Relaxed structures: NaGeSbO5

In NaGeSbO5, one Ge atom in 6 was replaced by Al, Ga or Sn. All runs used one cell of 48 atoms, in which the atoms and the lattice relaxed.

NaGeSbO5 (C2/c), relaxed in r2SCAN:
{"group": "C2/c", "cell": {"a": 6.743, "b": 8.904, "c": 7.248, "beta": 114.76}, "sites": [["Ge", "4e", 0, 0.314, 0.25], ["Na", "4e", 0, 0.3331, 0.75], ["O", "4e", 0, 0.0784, 0.75], ["O", "8f", 0.1096, 0.2023, 0.116], ["O", "8f", 0.1921, 0.4368, 0.4213], ["Sb", "4a", 0, 0, 0]]}

NaGeSbO5 (C2/c), relaxed in r2SCAN+D3(BJ):
{"group": "C2/c", "cell": {"a": 6.691, "b": 8.881, "c": 7.217, "beta": 114.51}, "sites": [["Ge", "4e", 0, 0.3139, 0.25], ["Na", "4e", 0, 0.334, 0.75], ["O", "4e", 0, 0.0795, 0.75], ["O", "8f", 0.1119, 0.2019, 0.1169], ["O", "8f", 0.1912, 0.4364, 0.4238], ["Sb", "4a", 0, 0, 0]]}

Al substituting for Ge in NaGeSbO5 (C2/c), 1 in 6, spin-polarized, relaxed in r2SCAN:
48
Lattice="-0.3255 -4.4541 -6.6016 -0.3255 4.4541 -6.6016 10.1295 -4.4541 -0.0391" pbc="T T T"
O 1.201 -0.519 -12.643
O 8.728 -5.138 -11.58
Na 5.339 -2.98 -11.576
Ge 1.97 -1.662 -11.561
O 7.569 -2.648 -10.688
O 2.758 -0.587 -10.417
Sb 7.963 -4.457 -9.927
Sb 4.593 -0.017 -9.92
O 3.037 -3.875 -9.408
O -0.392 0.557 -9.322
O 8.323 -6.263 -9.169
O 4.982 -1.81 -9.144
O 7.154 -3.769 -8.287
Ge 3.818 -2.797 -8.273
Na 0.437 -1.46 -8.255
Na 7.246 -1.498 -8.281
O 3.85 0.685 -8.263
Al 0.437 1.681 -8.255
O 6.022 -6.264 -7.406
O 2.681 -1.808 -7.381
O 9.458 -1.77 -7.384
O 4.583 -3.908 -7.151
O 1.267 0.557 -7.189
Sb 6.412 -4.471 -6.63
Sb 3.041 -0.003 -6.623
O 8.246 -5.041 -6.133
O 4.872 -0.563 -6.075
O 6.802 -2.667 -5.867
O 3.435 1.806 -5.861
O 0.054 -2.658 -5.823
Na 9.084 -2.959 -5.099
Ge 9.034 -6.116 -4.989
O 5.665 -5.166 -4.974
Ge 5.665 -1.674 -4.974
O 2.276 -0.684 -4.97
Na 2.245 -2.959 -4.849
O 4.527 -2.667 -4.081
O 1.146 1.796 -4.086
O 9.803 -4.973 -3.907
O 6.457 -0.563 -3.874
Sb 1.516 -0.007 -3.295
O 6.746 -3.908 -2.797
O 1.872 -1.77 -2.564
Ge 7.512 -2.797 -1.675
Na 4.083 -1.498 -1.667
O 0.763 0.731 -1.654
O 8.292 -3.875 -0.54
Sb 0.009 -0.007 -0.012

Al substituting for Ge in NaGeSbO5 (C2/c), 1 in 6, spin-polarized, relaxed in PBEsol:
48
Lattice="-0.3179 -4.4721 -6.6112 -0.3179 4.4721 -6.6112 10.1546 -4.4721 -0.052" pbc="T T T"
O 1.233 -0.525 -12.674
O 8.76 -5.18 -11.613
Na 5.367 -3.005 -11.6
Ge 1.991 -1.682 -11.58
O 7.581 -2.661 -10.721
O 2.767 -0.596 -10.419
Sb 8 -4.474 -9.954
Sb 4.618 -0.017 -9.939
O 3.069 -3.884 -9.439
O -0.376 0.569 -9.344
O 8.374 -6.285 -9.189
O 5.024 -1.815 -9.158
O 7.177 -3.766 -8.312
O 0.449 -3.718 -8.268
Ge 3.838 -2.795 -8.289
Na 0.449 -1.45 -8.268
Na 7.277 -1.494 -8.304
O 3.875 0.707 -8.277
Al 0.449 1.697 -8.268
O 6.028 -6.287 -7.431
O 2.679 -1.813 -7.4
O 9.477 -1.774 -7.414
O 4.59 -3.918 -7.152
O 1.274 0.569 -7.193
Sb 6.435 -4.489 -6.649
Sb 3.053 -0.002 -6.635
O 8.286 -5.068 -6.17
O 4.904 -0.572 -6.105
O 6.844 -2.682 -5.88
O 3.471 1.811 -5.868
O 0.078 -2.672 -5.827
Na 9.117 -2.982 -5.128
Ge 9.061 -6.154 -5.009
O 5.685 -5.207 -4.989
Ge 5.685 -1.693 -4.989
O 2.292 -0.708 -4.976
Na 2.253 -2.982 -4.85
O 4.526 -2.682 -4.097
O 1.138 1.8 -4.098
O 9.82 -4.997 -3.914
O 6.467 -0.572 -3.873
Sb 1.525 -0.009 -3.301
O 6.78 -3.918 -2.825
O 1.894 -1.774 -2.564
Ge 7.533 -2.795 -1.689
Na 4.093 -1.494 -1.674
O 8.301 -3.884 -0.538
Sb 0.008 -0.009 -0.013

Al substituting for Ge in NaGeSbO5 (C2/c), 1 in 6, spin-polarized, relaxed in r2SCAN+D3(BJ):
48
Lattice="-0.3324 -4.4471 -6.5775 -0.3324 4.4471 -6.5775 10.0442 -4.4471 -0.0241" pbc="T T T"
O 1.187 -0.52 -12.617
O 8.639 -5.137 -11.518
Na 5.277 -2.982 -11.525
Ge 1.932 -1.654 -11.514
O 7.496 -2.646 -10.626
O 2.705 -0.593 -10.356
Sb 7.878 -4.455 -9.871
Sb 4.54 -0.015 -9.875
O 3.015 -3.862 -9.393
O -0.36 0.546 -9.308
O 8.257 -6.25 -9.111
O 4.941 -1.802 -9.094
O 7.088 -3.752 -8.242
Ge 3.775 -2.794 -8.239
Na 0.421 -1.472 -8.224
Na 7.165 -1.488 -8.235
O 3.799 0.695 -8.23
Al 0.421 1.691 -8.224
O 5.946 -6.249 -7.377
O 2.63 -1.802 -7.36
O 9.353 -1.763 -7.346
O 4.515 -3.895 -7.096
O 1.203 0.546 -7.14
Sb 6.347 -4.462 -6.597
Sb 3.009 -0.008 -6.6
O 8.182 -5.04 -6.116
O 4.841 -0.565 -6.065
O 0.061 -2.655 -5.793
O 6.75 -2.666 -5.828
O 3.391 1.801 -5.846
Na 8.992 -2.961 -5.058
Ge 8.955 -6.101 -4.958
O 2.248 -0.69 -4.953
O 5.61 -5.17 -4.947
Ge 5.61 -1.671 -4.947
Na 2.227 -2.961 -4.836
O 4.469 -2.666 -4.066
O 1.114 1.792 -4.077
O 9.7 -4.967 -3.855
O 6.379 -0.565 -3.829
Sb 1.5 -0.003 -3.285
O 6.705 -3.895 -2.798
O 1.867 -1.763 -2.548
Ge 7.444 -2.794 -1.655
Na 4.054 -1.488 -1.659
O 0.754 0.734 -1.646
O 8.205 -3.862 -0.501
Sb 0.008 -0.003 -0.008

Ga substituting for Ge in NaGeSbO5 (C2/c), 1 in 6, spin-polarized, relaxed in r2SCAN:
48
Lattice="-0.3135 -4.4697 -6.5925 -0.3135 4.4697 -6.5925 10.1488 -4.4697 -0.0583" pbc="T T T"
O 1.209 -0.543 -12.648
O 8.776 -5.144 -11.563
Na 5.372 -2.978 -11.571
Ge 1.989 -1.671 -11.559
O 7.628 -2.66 -10.663
O 2.784 -0.59 -10.429
Sb 7.981 -4.481 -9.91
Sb 4.613 -0.011 -9.922
O 3.071 -3.86 -9.432
O -0.318 0.468 -9.367
O 8.342 -6.294 -9.172
O 5.011 -1.803 -9.142
O 7.217 -3.777 -8.269
Ge 3.853 -2.804 -8.28
Na 7.245 -1.496 -8.279
O 3.839 0.693 -8.28
Na 0.454 -1.501 -8.245
Ga 0.454 1.719 -8.245
O 6.046 -6.272 -7.408
O 2.715 -1.824 -7.377
O 9.407 -1.751 -7.37
O 4.617 -3.917 -7.163
O 1.225 0.468 -7.124
Sb -0.314 -4.46 -6.603
Sb 6.443 -4.48 -6.627
Sb 3.076 -0.012 -6.639
O 8.273 -5.06 -6.12
O 4.901 -0.558 -6.079
O 6.827 -2.673 -5.862
O 3.429 1.809 -5.886
O 0.07 -2.667 -5.808
Na 9.099 -2.968 -5.081
Ge 9.067 -6.14 -4.99
O 5.685 -5.177 -4.978
Ge 5.685 -1.677 -4.978
O 2.28 -0.674 -4.986
Na 2.271 -2.968 -4.876
O 4.543 -2.673 -4.095
O 1.152 1.803 -4.09
O 9.848 -5.012 -3.902
O 6.469 -0.558 -3.878
Sb 1.535 0.01 -3.295
O 6.753 -3.917 -2.794
O 1.963 -1.751 -2.587
Ge 7.517 -2.804 -1.677
Na 4.125 -1.496 -1.678
O 0.767 0.722 -1.653
O 8.299 -3.86 -0.525

Ga substituting for Ge in NaGeSbO5 (C2/c), 1 in 6, spin-polarized, relaxed in PBEsol:
48
Lattice="-0.3097 -4.4848 -6.6089 -0.3097 4.4848 -6.6089 10.1722 -4.4848 -0.0654" pbc="T T T"
O 1.232 -0.547 -12.686
O 8.79 -5.188 -11.613
Na 5.392 -3.001 -11.604
Ge 2.005 -1.689 -11.586
O 7.624 -2.669 -10.71
O 2.784 -0.595 -10.439
Sb 8.014 -4.493 -9.949
Sb 4.631 -0.01 -9.948
O 3.094 -3.87 -9.463
O -0.318 0.487 -9.403
O 8.385 -6.312 -9.201
O 5.044 -1.807 -9.164
O 7.231 -3.772 -8.302
Ge 3.866 -2.799 -8.299
Na 0.461 -1.482 -8.267
Na 7.271 -1.49 -8.312
O 3.863 0.713 -8.296
Ga 0.461 1.72 -8.267
O 6.049 -6.292 -7.434
O 2.708 -1.827 -7.398
O 9.423 -1.759 -7.406
O 4.62 -3.925 -7.169
O 1.239 0.487 -7.13
Sb 6.462 -4.495 -6.65
Sb 3.079 -0.008 -6.649
O 8.309 -5.08 -6.16
O 4.927 -0.565 -6.111
O 6.863 -2.684 -5.879
O 3.469 1.816 -5.888
O 0.087 -2.68 -5.822
Na 9.133 -2.991 -5.114
Ge 9.089 -6.174 -5.012
O 5.702 -5.213 -4.995
Ge 5.702 -1.693 -4.995
O 2.303 -0.704 -4.986
Na 2.27 -2.991 -4.875
O 4.54 -2.684 -4.111
O 1.144 1.805 -4.102
O 9.862 -5.032 -3.912
O 6.476 -0.565 -3.878
Sb 1.543 0.004 -3.305
O 6.783 -3.925 -2.821
O 1.98 -1.759 -2.584
Ge 7.537 -2.799 -1.69
Na 4.132 -1.49 -1.677
O 0.77 0.743 -1.658
O 8.309 -3.87 -0.527
Sb 10.17 -4.48 -0.076

Ga substituting for Ge in NaGeSbO5 (C2/c), 1 in 6, spin-polarized, relaxed in r2SCAN+D3(BJ):
48
Lattice="-0.3196 -4.4584 -6.576 -0.3196 4.4584 -6.576 10.0708 -4.4584 -0.0451" pbc="T T T"
O 1.198 -0.544 -12.631
O 8.696 -5.14 -11.523
Na 5.315 -2.979 -11.534
Ge 1.959 -1.667 -11.527
O 7.543 -2.657 -10.631
O 2.736 -0.593 -10.383
Sb 7.907 -4.471 -9.875
Sb 4.565 -0.011 -9.89
O 3.047 -3.846 -9.421
O -0.31 0.471 -9.36
O 8.28 -6.275 -9.131
O 4.972 -1.795 -9.105
Ge 3.812 -2.796 -8.254
O 3.796 0.701 -8.254
O 7.154 -3.758 -8.238
Na 0.44 -1.492 -8.224
Na 7.177 -1.484 -8.25
Ga 0.44 1.717 -8.224
O 5.978 -6.253 -7.387
O 2.67 -1.816 -7.361
O 9.314 -1.744 -7.343
O 4.559 -3.903 -7.123
O 1.19 0.471 -7.088
Sb 6.385 -4.469 -6.602
Sb -0.319 -4.448 -6.586
Sb 3.043 -0.012 -6.618
O 8.214 -5.052 -6.109
O 4.869 -0.561 -6.074
O 3.407 1.801 -5.862
O 0.074 -2.663 -5.787
O 6.78 -2.669 -5.832
Na 9.024 -2.968 -5.061
Ge 8.991 -6.125 -4.965
O 5.635 -5.174 -4.958
Ge 5.635 -1.673 -4.958
O 2.255 -0.682 -4.97
Na 2.245 -2.968 -4.855
O 4.49 -2.669 -4.085
O 1.125 1.796 -4.085
O 9.753 -5.003 -3.862
O 6.401 -0.561 -3.842
Sb 1.518 0.011 -3.286
O 6.711 -3.903 -2.793
O 1.956 -1.744 -2.574
Ge 7.458 -2.796 -1.663
Na 4.093 -1.484 -1.667
O 0.759 0.73 -1.648
O 8.222 -3.846 -0.496

Sn substituting for Ge in NaGeSbO5 (C2/c), 1 in 6, relaxed in r2SCAN:
48
Lattice="-0.3513 -4.4944 -6.618 -0.3513 4.4944 -6.618 10.1272 -4.4944 0.001" pbc="T T T"
O 1.074 -0.64 -12.734
Na 5.293 -2.971 -11.581
Ge 1.908 -1.681 -11.595
O 7.533 -2.677 -10.676
O 2.687 -0.554 -10.497
Sb 7.887 -4.513 -9.944
O -0.369 0.415 -9.524
O 3.03 -3.841 -9.429
O 8.259 -6.331 -9.196
O 4.929 -1.781 -9.162
O 7.214 -3.799 -8.254
Ge 3.812 -2.801 -8.271
Na 0.405 -1.558 -8.272
O 3.723 0.695 -8.289
Sn 0.405 1.67 -8.272
Na 7.086 -1.485 -8.227
O 6.008 -6.276 -7.382
O 9.229 -1.73 -7.357
O 2.678 -1.837 -7.348
O 4.594 -3.913 -7.166
O 1.179 0.415 -7.021
Sb 6.418 -4.483 -6.607
Sb 3.05 -0.018 -6.599
Sb 9.724 0.021 -6.614
O 4.908 -0.565 -6.119
O 8.25 -5.049 -6.047
O 3.403 1.817 -5.868
O 0.035 -2.689 -5.848
O 6.786 -2.68 -5.834
Na 2.298 -2.986 -5.058
O 5.644 -5.181 -4.963
Ge 5.644 -1.666 -4.963
O 8.917 -0.704 -5.003
Ge 9.029 -6.176 -4.949
Na 8.991 -2.986 -4.868
O 2.372 -0.704 -4.923
O 4.502 -2.68 -4.092
O 1.126 1.806 -4.079
O 9.863 -5.134 -3.81
O 6.38 -0.565 -3.807
Sb 4.87 -4.483 -3.319
Sb 1.564 0.021 -3.311
O 6.695 -3.913 -2.76
O 2.059 -1.73 -2.568
Ge 7.477 -2.801 -1.655
Na 4.202 -1.485 -1.699
O 0.756 0.678 -1.654
O 8.259 -3.841 -0.496

Sn substituting for Ge in NaGeSbO5 (C2/c), 1 in 6, relaxed in PBEsol:
48
Lattice="-0.3414 -4.5112 -6.6252 -0.3414 4.5112 -6.6252 10.1553 -4.5112 -0.0156" pbc="T T T"
O 1.109 -0.657 -12.775
Na 5.326 -2.994 -11.603
Ge 1.933 -1.702 -11.613
O 7.552 -2.69 -10.706
O 2.698 -0.558 -10.504
Sb 7.927 -4.528 -9.967
O 3.066 -3.852 -9.463
O -0.344 0.426 -9.544
O 8.317 -6.352 -9.211
O 4.973 -1.785 -9.178
O 7.247 -3.793 -8.275
Ge 3.835 -2.799 -8.288
Na 0.42 -1.551 -8.283
O 3.747 0.719 -8.307
Sn 0.42 1.696 -8.283
Na 7.116 -1.478 -8.25
O 6.021 -6.297 -7.403
O 2.677 -1.84 -7.37
O 9.248 -1.737 -7.382
O 4.605 -3.922 -7.166
O 1.183 0.426 -7.022
Sb 6.447 -4.498 -6.624
Sb 3.067 -0.017 -6.615
Sb 9.762 0.019 -6.638
O 8.296 -5.069 -6.078
O 4.94 -0.573 -6.149
O 0.061 -2.702 -5.85
O 3.442 1.821 -5.875
O 6.833 -2.69 -5.847
Na 2.314 -3.01 -5.075
Ge 9.061 -6.213 -4.969
O 5.668 -5.219 -4.978
Ge 5.668 -1.684 -4.978
O 8.951 -0.727 -5.021
Na 9.021 -3.01 -4.881
O 2.385 -0.727 -4.935
O 4.503 -2.69 -4.109
O 1.119 1.809 -4.09
O 9.885 -5.168 -3.806
O 6.395 -0.573 -3.807
Sb 4.888 -4.498 -3.332
Sb 1.574 0.019 -3.318
O 6.731 -3.922 -2.79
O 2.088 -1.737 -2.574
Ge 7.501 -2.799 -1.668
Na 4.219 -1.478 -1.706
O 0.761 0.698 -1.658
O 8.269 -3.852 -0.493

Sn substituting for Ge in NaGeSbO5 (C2/c), 1 in 6, relaxed in r2SCAN+D3(BJ):
48
Lattice="-0.3586 -4.482 -6.6029 -0.3586 4.482 -6.6029 10.0485 -4.482 0.0163" pbc="T T T"
O 1.06 -0.639 -12.716
Ge 1.876 -1.677 -11.564
Na 5.234 -2.971 -11.545
O 7.446 -2.673 -10.645
O 2.637 -0.556 -10.452
Sb 7.811 -4.5 -9.909
O -0.364 0.417 -9.522
O 3.005 -3.828 -9.419
O 8.195 -6.311 -9.155
O 4.888 -1.773 -9.127
Na 0.389 -1.547 -8.252
O 3.679 0.704 -8.264
Sn 0.389 1.663 -8.252
O 7.148 -3.778 -8.224
Ge 3.768 -2.793 -8.247
Na 7.014 -1.471 -8.188
O 5.938 -6.255 -7.361
O 2.631 -1.829 -7.333
O 9.136 -1.722 -7.331
O 4.533 -3.899 -7.127
O 1.143 0.417 -6.982
Sb 6.358 -4.47 -6.582
Sb 3.016 -0.018 -6.579
Sb 9.64 0.02 -6.584
O 4.874 -0.567 -6.113
O 8.19 -5.038 -6.036
O 0.038 -2.684 -5.83
O 6.736 -2.675 -5.805
O 3.381 1.809 -5.843
Na 2.274 -2.989 -5.047
O 8.838 -0.714 -4.977
Ge 8.951 -6.159 -4.924
O 5.593 -5.177 -4.943
Ge 5.593 -1.662 -4.943
O 2.348 -0.714 -4.908
Na 8.912 -2.989 -4.838
O 4.449 -2.675 -4.08
O 1.099 1.798 -4.072
O 9.767 -5.121 -3.772
O 6.312 -0.567 -3.772
Sb 4.827 -4.47 -3.304
Sb 1.546 0.02 -3.302
O 6.652 -3.899 -2.758
O 2.049 -1.722 -2.554
Na 4.172 -1.471 -1.697
Ge 7.417 -2.793 -1.639
O 0.748 0.687 -1.649
O 8.18 -3.828 -0.466
